Relaxed structures: P2O5

In P2O5, every P atom was replaced by N or As. Each began in the structure of P2O5, and the atoms and the lattice relaxed within its symmetry.

P2O5 (Fdd2), relaxed in PBEsol (VASP):
{"group": "Fdd2", "cell": {"a": 8.134, "b": 16.43, "c": 5.396}, "sites": [["O", "8a", 0, 0, 0.2536], ["O", "16b", 0.073, 0.136, 0.4224], ["O", "16b", 0.0831, 0.1936, 0.8757], ["P", "16b", 0.0798, 0.4247, 0.8971]]}

As2O5 (Fdd2), relaxed in PBEsol (VASP):
{"group": "Fdd2", "cell": {"a": 8.615, "b": 17.746, "c": 5.666}, "sites": [["As", "16b", 0.0919, 0.4264, 0.8986], ["O", "8a", 0, 0, 0.2404], ["O", "16b", 0.0533, 0.1449, 0.4012], ["O", "16b", 0.0805, 0.1966, 0.902]]}

As2O5 (Fdd2), held on the lattice of P2O5, relaxed in PBEsol (VASP):
{"group": "Fdd2", "cell": {"a": 8.134, "b": 16.43, "c": 5.396}, "sites": [["As", "16b", 0.1247, 0.4309, 0.8925], ["O", "8a", 0, 0, 0.2301], ["O", "16b", 0.009, 0.1543, 0.3846], ["O", "16b", 0.0706, 0.1944, 0.9299]]}
